Orthorhombic AgCoSiO4 from first principles

The starting structure is that of NaAlSiO4 (P213), with Al replaced by Co, and Na replaced by Ag.

Method
VASP relaxed the atoms and the lattice in PBE+U, with PBE PAW potentials (O, Si, Co, Ag), a 520 eV cutoff, Gaussian smearing of 0.05 eV, U = 3.32 eV on Co d and 3×3×3 k-points along the computed cell's own vectors. r2SCAN was run once at that geometry, with no U, from the same starting spins. The spins are collinear and spin–orbit coupling is left out, so no moment has an orbital part. An atom's moment is the part within a sphere round it, so the atoms' moments needn't add up to the cell's. In a test, such moments on V to Ni lay typically 0.2 to 0.4 μB from measured ordered moments. In a test, a search of spin orders like the one below ended with antiparallel spins for three in four known antiferromagnets, and with parallel ones for seven in eight ferromagnets.

Computing times, on virtual CPUs of a shared server
Method | k-points | Work | Runs | Total CPU time
PBE+U (VASP) | 3×3×3 | 1 cell of 28 atoms, relaxed | 52 | 28 h
r2SCAN (VASP) | 3×3×3 | 1 cell of 28 atoms, fixed geometry | 1 | 68 min
A total includes any relaxation, mostly from another method's geometry, and further runs for band edges, spin states, other properties or references, whose cells and meshes can differ.

The PBE+U formation energy is against the pure elements, each relaxed by the same method but with no U on Co. It includes the fitted corrections of Wang et al. (2021) that the Materials Project uses: −0.687 eV for each O and −1.638 eV for each Co. In a test on known compounds, such values lay typically 0.05 eV per atom from measured enthalpies, and over 0.18 in one case of ten. It doesn't show whether the crystal is stable against other compounds.

Structure
The crystal is orthorhombic (C2221). Its 28-atom cell in POSCAR format:
AgCoSiO4
1.0
7.5992 0 0
0 7.0476 0
0 0 7.7227
O Si Co Ag
16 4 4 4
Direct
0.9591 0.3121 0.5708
0.4591 0.1879 0.4292
0.0409 0.8121 0.9292
0.172 0.4563 0.3265
0.9591 0.1879 0.9292
0.4591 0.3121 0.0708
0.328 0.5437 0.8265
0.5409 0.8121 0.4292
0.828 0.9563 0.1735
0.672 0.0437 0.6735
0.0409 0.6879 0.5708
0.5409 0.6879 0.0708
0.172 0.0437 0.1735
0.328 0.9563 0.6735
0.672 0.4563 0.8265
0.828 0.5437 0.3265
0 0.5 0.4516
0.5 0.5 0.9516
0.5 0 0.5484
0 0 0.0484
0.6958 0.75 0.25
0.8042 0.25 0.75
0.1958 0.75 0.75
0.3042 0.25 0.25
0.2317 0.25 0.75
0.2683 0.75 0.25
0.7317 0.25 0.25
0.7683 0.75 0.75

Spin moments in μB, in the same order of atoms:
PBE+U: 0.15 −0.15 −0.15 −0.14 0.15 −0.15 −0.14 0.15 0.14 0.14 −0.15 0.15 −0.14 −0.14 0.14 0.14 0.00 0.00 0.00 0.00 3.05 3.05 −3.04 −3.04 −0.02 −0.02 0.02 0.02
r2SCAN: 0.17 −0.17 −0.17 −0.15 0.17 −0.17 −0.15 0.17 0.15 0.15 −0.17 0.17 −0.15 −0.15 0.15 0.15 0.00 0.00 0.00 0.00 3.00 3.00 −3.00 −3.00 −0.02 −0.02 0.02 0.02

Results
Net spin moment of the 28-atom cell: PBE+U gives 0.00 μB, r2SCAN gives 0.01 μB
Formation energy: PBE+U gives −1.849 eV/atom
Volume: PBE+U gives 14.77 Å³ per atom

In PBE+U the state given has antiparallel spins that cancel, and a gap at the computed k-points. Its spins started with sizes of 0.6 μB on Co. The crystal was first relaxed from a start with parallel spins, and two other patterns of signs were then tried at that geometry. The lower lay 114 meV per atom of Co below the first state, so it was relaxed in its turn and is the one given. The first had parallel spins, with a net moment of 16.00 μB for this cell. An order that wasn't tried may lie lower. The relaxation kept the symmetry of the atoms and their starting spins. Any distortions of under 0.02 Å were then averaged out. The crystal started in the space group P213 and ended in C2221. That change may belong to this one state at 0 K, and need not be seen in a sample.